Computed properties of In4AlP3Sb2 (Imm2)

In4AlP3Sb2 was built from In4AlAs3Sb2 (Imm2; itself made from InAs by substitution) by replacing As by P.

How was it computed?
We optimised the atoms and lattice with plane-wave r2SCAN in our DFT code, keeping the symmetry. For comparison we relaxed it with the hybrid HSE06 (our DFT code).

Computing times, on virtual CPUs of a shared Intel Xeon server
Method | k-points | One run
r2SCAN (our DFT code) | 6×6×6 | 4 min on 1 CPU
r2SCAN (VASP) | 6×6×6 | not given
r2SCAN+D4 (VASP) | 6×6×6 | not given
MS0 (VASP) | 6×6×6 | not given
HSE06 (our DFT code) | 6×6×6 | 3.2 min on 8 CPUs
r2SCAN50 (our DFT code) | 4×4×4 | 3.3 min on 6 CPUs
One run is the wall time to compute the 10-atom cell from scratch, at fixed geometry with those k-points, plus any analysis of its bands, orbitals and charges, which differs between methods. Semilocal runs correct the energies, forces and stresses of r2SCAN50 (our DFT code) for a coarse k-mesh, and a single run's time leaves them out.

Spin-orbit coupling is left out of the properties listed below, though the crystal holds Sb. The formation energy's elemental references include orthorhombic P.

Where are the atoms?
The crystal is orthorhombic (Imm2). Its primitive cell in JSON:
{"lattice_angstrom": [[0.0, -4.3168, 0.0], [-4.2883, 0.0, 0.0], [2.1442, -2.1584, -15.1771]], "species": ["Al", "P", "P", "P", "In", "In", "In", "In", "Sb", "Sb"], "fractional": [[0.5626, 0.9374, 0.8747], [0.7915, 0.2085, 0.4169], [0.1974, 0.8026, 0.6052], [0.6026, 0.3974, 0.7948], [0.954, 0.546, 0.092], [0.3386, 0.1614, 0.3228], [0.7442, 0.7558, 0.5116], [0.1502, 0.3498, 0.6996], [0.0122, 0.9878, 0.9756], [0.3967, 0.6033, 0.2067]]}

What is known of its stability?
At 0 K, PBEsol in our DFT code finds no imaginary vibration at the zone centre.

What does the calculation predict?
Property | r2SCAN | HSE06
Band gap (eV) | 0.44 | 0.72
Formation energy (eV/atom) | −0.308 | −0.282
Volume per atom (Å³) | 28.10 | 28.00
Bulk modulus (GPa) | 60 | n/a

In r2SCAN the gap is direct; the valence edge is mainly Sb p; the conduction edge is mainly In s and P s. r2SCAN50 typically makes a semiconductor's gap 2.2 eV too wide. The hybrid r2SCAN50 in our DFT code disagrees on the band gap, giving 2.94 eV. All-electron PBEsol in the program Elk disagrees on the band gap, giving 0.00 eV.